ZnNb2B6 (P6/mmm)

This crystal was derived from MgNb2B6 (P6/mmm) by replacing Mg by Zn.

The geometry is from r2SCAN (our DFT code, 500 eV cutoff) under symmetry constraints. Values from the hybrid HSE06 (our DFT code) and PBEsol (our DFT code) follow a separate relaxation.

Computing times, on virtual CPUs of a shared AMD EPYC server
Method | k-points | One run
r2SCAN (our DFT code) | 7×7×9 | 17 s on 1 CPU
PBEsol (our DFT code) | 7×7×9 | 12 s on 1 CPU
r2SCAN+rVV10 (VASP) | 7×7×9 | not given
HSE06 (our DFT code) | 7×7×9 | 39 s on 4 CPUs
HSEsol (our DFT code) | 7×7×9 | 46 s on 4 CPUs
One run is the wall time to compute the 9-atom cell from scratch, at fixed geometry with those k-points, plus any analysis of its bands, orbitals and charges, which differs between methods.

The resistivity is only the part that phonons cause in a perfect, ordered crystal, by the Boltzmann equation with harmonic phonons and no thermal expansion. In tests, half of 74 compounds measured 1.1 to 2 times r2SCAN's value, or 1.2 to 2.1 times PBEsol's, in part from their defects. A quarter measured more, carbides often several times as much, and a few about a third less than was computed. The mean over directions is the inverse of the mean conductivity, and is near a polycrystal's value. HSE06 tends to make a metal's bands too wide and its moments too large, so a GGA is often nearer to measurement. The density of states is a broadened average over interpolated bands, and can be 20% or more from the value at the Fermi level itself.

{"space_group": "P6/mmm (No. 191)", "abc_angstrom": [5.31, 5.31, 3.368], "angles": [90, 90, 120], "sites": [["B", "6k", 0, 0.3322, 0.5], ["Zn", "1a", 0, 0, 0], ["Nb", "2c", 0.3333, 0.6667, 0]]}

Property | r2SCAN | HSE06 | PBEsol
Formation energy (eV/atom) | −0.395 | −0.435 | −0.412
Volume per atom (Å³) | 9.14 | 9.05 | 9.00
Resistivity from phonons at 300 K (mean over directions), in μΩ cm | 17.9 | n/a | 15.5
Bulk modulus (GPa) | n/a | 266 | 262
Density of states at E_F (states/eV per atom) | 0.18 | 0.16 | 0.19
Shear modulus (GPa) | n/a | 198 | 180

It has no band gap in r2SCAN, and the states at the Fermi level are mainly Nb d. It has none in HSE06 or HSEsol either.

At 0 K, r2SCAN finds no imaginary vibration in a supercell of 144 atoms.